Relaxed structures: Li6In5Al

In Li6In5Al, every In atom was replaced by Mg, Sn or Pb. Each began in the structure of Li6In5Al, and the atoms and the lattice relaxed within its symmetry.

Li6Pb5Al (P3m1), held on the lattice of Li6In5Al, relaxed in PBE (VASP):
{"group": "P3m1", "cell": {"a": 4.815, "c": 11.716}, "sites": [["Al", "1a", 0, 0, 0.9071], ["Li", "1a", 0, 0, 0.4261], ["Li", "1a", 0, 0, 0.6695], ["Li", "1b", "1/3", "2/3", 0.0774], ["Li", "1b", "1/3", "2/3", 0.8392], ["Li", "1c", "2/3", "1/3", 0.2539], ["Li", "1c", "2/3", "1/3", 0.4918], ["Pb", "1a", 0, 0, 0.1702], ["Pb", "1b", "1/3", "2/3", 0.3285], ["Pb", "1b", "1/3", "2/3", 0.5856], ["Pb", "1c", "2/3", "1/3", 0.0074], ["Pb", "1c", "2/3", "1/3", 0.7433]]}
